Relaxed structures: In4P3Sb

In In4P3Sb, one Sb atom in 4 (site 1 of 2) was replaced by Ge or Se. All runs used one cell of 32 atoms, in which the atoms and the lattice relaxed.

In4P3Sb (P1), relaxed in r2SCAN+SOC:
32
Lattice="0.0002 -8.5472 -0.0002 -1.9048 -4.2734 7.1816 -12.656 2.1369 -7.1628" pbc="T T T"
Sb -12.144 -4.273 -5.765
Sb -12.144 0.001 -5.764
In -9.422 -4.274 -5.215
In -9.422 0 -5.215
Sb -8.94 -6.411 -3.576
Sb -8.94 -2.137 -3.576
In -6.243 -6.41 -2.904
In -6.243 -2.137 -2.904
P -13.175 -6.41 -2.109
P -13.175 -2.136 -2.109
In -10.668 -6.41 -1.395
In -10.668 -2.137 -1.395
P -6.203 -6.41 -0.318
P -6.203 -2.136 -0.318
P -9.93 -8.547 -0.129
P -9.93 -4.274 -0.129
In -3.697 -6.411 0.336
In -3.697 -2.137 0.336
In -7.4 -8.547 0.581
In -7.4 -4.273 0.581
P -3.232 -8.547 1.737
P -3.233 -4.274 1.737
In -0.792 -8.547 2.526
In -0.792 -4.273 2.526
P -7.164 -8.547 3.192
P -7.164 -4.273 3.192
In -4.697 -8.547 3.861
In -4.697 -4.274 3.861
P -4.239 -10.684 5.274
P -4.239 -6.41 5.274
In -1.735 -10.684 5.839
In -1.735 -6.41 5.839

In4P3Sb (P1), relaxed in HSE06:
32
Lattice="0 -8.5485 -0.0003 -1.9021 -4.274 7.1721 -12.6253 2.1369 -7.1503" pbc="T T T"
Sb -12.119 -4.275 -5.753
Sb -12.119 0 -5.753
In -9.4 -4.274 -5.199
In -9.4 0 -5.199
Sb -8.923 -6.411 -3.572
Sb -8.923 -2.137 -3.572
In -6.232 -6.411 -2.901
In -6.232 -2.137 -2.901
P -13.144 -6.412 -2.105
P -13.144 -2.137 -2.105
In -10.639 -6.411 -1.389
In -10.639 -2.137 -1.389
P -6.191 -6.411 -0.318
P -6.191 -2.137 -0.318
P -9.91 -8.548 -0.124
P -9.91 -4.274 -0.124
In -3.687 -6.411 0.336
In -3.687 -2.137 0.337
In -7.382 -8.548 0.582
In -7.382 -4.274 0.582
P -3.226 -8.548 1.733
P -3.226 -4.274 1.733
In -0.785 -8.549 2.518
In -0.785 -4.275 2.519
P -7.151 -8.548 3.189
P -7.151 -4.274 3.189
In -4.686 -8.548 3.857
In -4.686 -4.274 3.857
P -4.229 -10.685 5.266
P -4.229 -6.411 5.266
In -1.726 -10.686 5.833
In -1.726 -6.412 5.834

Ge substituting for Sb (site 1 of 2) in In4P3Sb (P1), 1 in 4, relaxed in r2SCAN:
32
Lattice="0 -8.4162 -0.0002 -1.9033 -4.208 7.1799 -12.6621 2.104 -7.1657" pbc="T T T"
Ge -12.162 -4.205 -5.839
Sb -12.15 -0.002 -5.747
In -9.649 -4.207 -5.307
In -9.436 -0.002 -5.212
Sb -8.95 -6.259 -3.58
Sb -8.948 -2.158 -3.575
In -6.249 -6.305 -2.912
In -6.248 -2.11 -2.904
P -13.167 -6.323 -2.133
P -13.169 -2.093 -2.134
In -10.679 -6.319 -1.398
In -10.683 -2.097 -1.398
P -6.207 -6.316 -0.334
P -6.186 -2.1 -0.324
P -9.949 -8.417 -0.092
P -9.928 -4.207 -0.113
In -3.707 -6.314 0.33
In -3.677 -2.103 0.346
In -7.416 -8.418 0.584
In -7.4 -4.206 0.579
P -3.207 -8.407 1.757
P -3.216 -4.217 1.758
In -0.748 -8.275 2.492
In -0.757 -4.349 2.492
P -7.139 -8.414 3.179
P -7.157 -4.209 3.181
In -4.677 -8.417 3.867
In -4.69 -4.208 3.867
P -4.228 -10.521 5.292
P -4.214 -6.312 5.296
In -1.703 -6.312 5.848
In -1.736 -10.52 5.934

Ge substituting for Sb (site 1 of 2) in In4P3Sb (P1), 1 in 4, relaxed in PBEsol:
32
Lattice="0.0001 -8.3672 -0.0003 -1.8952 -4.1833 7.1454 -12.5905 2.0917 -7.1265" pbc="T T T"
Ge -12.089 -4.179 -5.816
Sb -12.077 -0.002 -5.706
In -9.584 -4.182 -5.289
In -9.373 -0.003 -5.177
Sb -8.901 -6.214 -3.554
Sb -8.9 -2.155 -3.548
In -6.211 -6.268 -2.895
In -6.21 -2.099 -2.886
P -13.101 -6.286 -2.113
P -13.103 -2.08 -2.112
In -10.629 -6.281 -1.387
In -10.633 -2.086 -1.386
P -6.169 -6.278 -0.331
P -6.146 -2.088 -0.32
P -9.886 -8.368 -0.099
P -9.873 -4.183 -0.112
In -3.683 -6.277 0.333
In -3.652 -2.091 0.349
In -7.372 -8.369 0.577
In -7.361 -4.181 0.571
P -3.183 -8.359 1.752
P -3.194 -4.193 1.754
In -0.737 -8.222 2.487
In -0.748 -4.328 2.489
P -7.105 -8.364 3.158
P -7.126 -4.185 3.159
In -4.655 -8.367 3.845
In -4.671 -4.185 3.846
P -4.219 -10.461 5.264
P -4.2 -6.275 5.272
In -1.702 -6.275 5.828
In -1.74 -10.459 5.897

Ge substituting for Sb (site 1 of 2) in In4P3Sb (P1), 1 in 4, relaxed in HSE06:
32
Lattice="-0.0001 -8.4332 0.0001 -1.902 -4.2168 7.1616 -12.6382 2.1083 -7.1434" pbc="T T T"
Ge -12.123 -4.214 -5.816
Sb -12.12 -0.003 -5.726
In -9.61 -4.216 -5.277
In -9.409 -0.002 -5.189
Sb -8.941 -6.277 -3.575
Sb -8.939 -2.157 -3.571
In -6.245 -6.318 -2.908
In -6.243 -2.114 -2.9
P -13.143 -6.334 -2.116
P -13.144 -2.099 -2.116
In -10.653 -6.332 -1.388
In -10.656 -2.101 -1.388
P -6.199 -6.328 -0.333
P -6.179 -2.105 -0.323
P -9.928 -8.434 -0.093
P -9.909 -4.216 -0.114
In -3.702 -6.326 0.329
In -3.673 -2.107 0.344
In -7.398 -8.435 0.584
In -7.384 -4.215 0.579
P -3.207 -8.424 1.749
P -3.215 -4.225 1.75
In -0.754 -8.298 2.492
In -0.762 -4.352 2.492
P -7.134 -8.431 3.176
P -7.151 -4.218 3.177
In -4.675 -8.434 3.859
In -4.687 -4.216 3.859
P -4.223 -10.542 5.274
P -4.209 -6.324 5.279
In -1.703 -6.325 5.833
In -1.735 -10.542 5.914

Se substituting for Sb (site 1 of 2) in In4P3Sb (P1), 1 in 4, relaxed in r2SCAN:
32
Lattice="-0.0069 -8.5394 0.0076 -1.9171 -4.2776 7.216 -12.5577 2.1311 -7.154" pbc="T T T"
Se -12.112 -4.274 -5.775
Sb -12.045 -0.008 -5.754
In -9.429 -4.256 -5.198
In -9.318 0.002 -5.203
Sb -8.917 -6.389 -3.564
Sb -8.894 -2.136 -3.558
In -6.193 -6.398 -2.904
In -6.165 -2.15 -2.899
P -13.086 -6.388 -2.064
P -13.082 -2.168 -2.07
In -10.589 -6.402 -1.343
In -10.583 -2.149 -1.349
P -6.187 -6.421 -0.319
P -6.171 -2.141 -0.314
P -9.93 -8.545 -0.067
P -9.852 -4.276 -0.086
In -3.689 -6.414 0.34
In -3.664 -2.143 0.346
In -7.362 -8.553 0.618
In -7.32 -4.276 0.615
P -3.217 -8.535 1.753
P -3.221 -4.291 1.753
In -0.8 -4.281 2.55
In -0.795 -8.525 2.554
P -7.126 -8.558 3.219
P -7.14 -4.278 3.221
In -4.659 -8.555 3.896
In -4.669 -4.275 3.894
P -4.215 -10.686 5.331
P -4.263 -6.413 5.301
In -1.713 -10.676 5.86
In -1.785 -6.407 5.874

Se substituting for Sb (site 1 of 2) in In4P3Sb (P1), 1 in 4, relaxed in PBEsol:
32
Lattice="-0.0051 -8.4936 0.0042 -1.9085 -4.2515 7.1798 -12.4753 2.1194 -7.1104" pbc="T T T"
Se -12.038 -4.249 -5.743
Sb -11.952 -0.011 -5.716
In -9.373 -4.238 -5.169
In -9.235 -0.006 -5.174
Sb -8.86 -6.36 -3.538
Sb -8.834 -2.133 -3.527
In -6.148 -6.36 -2.888
In -6.115 -2.138 -2.881
P -13.008 -6.35 -2.042
P -13.004 -2.157 -2.043
In -10.528 -6.371 -1.33
In -10.522 -2.134 -1.334
P -6.145 -6.385 -0.317
P -6.128 -2.123 -0.309
P -9.864 -8.499 -0.064
P -9.782 -4.253 -0.093
In -3.66 -6.375 0.34
In -3.634 -2.126 0.35
In -7.316 -8.503 0.612
In -7.268 -4.25 0.607
P -3.19 -8.484 1.743
P -3.201 -4.262 1.745
In -0.778 -8.484 2.543
In -0.792 -4.258 2.544
P -7.084 -8.508 3.196
P -7.106 -4.249 3.199
In -4.628 -8.506 3.872
In -4.645 -4.246 3.871
P -4.201 -10.624 5.3
P -4.254 -6.373 5.271
In -1.711 -10.619 5.826
In -1.789 -6.371 5.847

Se substituting for Sb (site 1 of 2) in In4P3Sb (P1), 1 in 4, relaxed in r2SCAN+SOC:
32
Lattice="-0.0038 -8.5371 0.0025 -1.916 -4.2715 7.2095 -12.554 2.1308 -7.1468" pbc="T T T"
Se -12.11 -4.271 -5.772
Sb -12.039 -0.01 -5.749
In -9.426 -4.261 -5.197
In -9.314 -0.004 -5.199
Sb -8.911 -6.393 -3.564
Sb -8.891 -2.142 -3.556
In -6.189 -6.393 -2.904
In -6.163 -2.148 -2.898
P -13.079 -6.383 -2.066
P -13.076 -2.165 -2.066
In -10.583 -6.399 -1.345
In -10.578 -2.147 -1.348
P -6.182 -6.414 -0.321
P -6.17 -2.134 -0.314
P -9.924 -8.541 -0.071
P -9.847 -4.274 -0.087
In -3.685 -6.406 0.337
In -3.663 -2.137 0.346
In -7.358 -8.545 0.613
In -7.316 -4.271 0.613
P -3.212 -8.527 1.748
P -3.22 -4.284 1.751
In -0.791 -8.527 2.545
In -0.801 -4.28 2.548
P -7.121 -8.548 3.213
P -7.138 -4.269 3.218
In -4.654 -8.546 3.89
In -4.667 -4.267 3.892
P -4.21 -10.676 5.322
P -4.259 -6.405 5.295
In -1.708 -10.673 5.847
In -1.782 -6.403 5.866

Se substituting for Sb (site 1 of 2) in In4P3Sb (P1), 1 in 4, relaxed in HSE06:
32
Lattice="-0.0008 -8.5261 0.0014 -1.9093 -4.2644 7.1936 -12.5832 2.1316 -7.148" pbc="T T T"
Se -12.115 -4.264 -5.77
Sb -12.079 -0.005 -5.747
In -9.437 -4.256 -5.206
In -9.354 0.001 -5.203
Sb -8.929 -6.382 -3.571
Sb -8.918 -2.136 -3.567
In -6.21 -6.385 -2.911
In -6.197 -2.143 -2.903
P -13.097 -6.374 -2.078
P -13.095 -2.155 -2.075
In -10.603 -6.385 -1.356
In -10.6 -2.139 -1.358
P -6.189 -6.399 -0.328
P -6.178 -2.131 -0.319
P -9.928 -8.524 -0.09
P -9.868 -4.262 -0.098
In -3.691 -6.395 0.329
In -3.668 -2.134 0.34
In -7.366 -8.531 0.599
In -7.336 -4.262 0.603
P -3.21 -8.515 1.739
P -3.215 -4.276 1.743
In -0.786 -8.503 2.54
In -0.791 -4.292 2.544
P -7.126 -8.532 3.201
P -7.141 -4.263 3.208
In -4.659 -8.532 3.877
In -4.67 -4.259 3.878
P -4.2 -10.659 5.306
P -4.243 -6.394 5.282
In -1.694 -10.66 5.846
In -1.763 -6.395 5.852
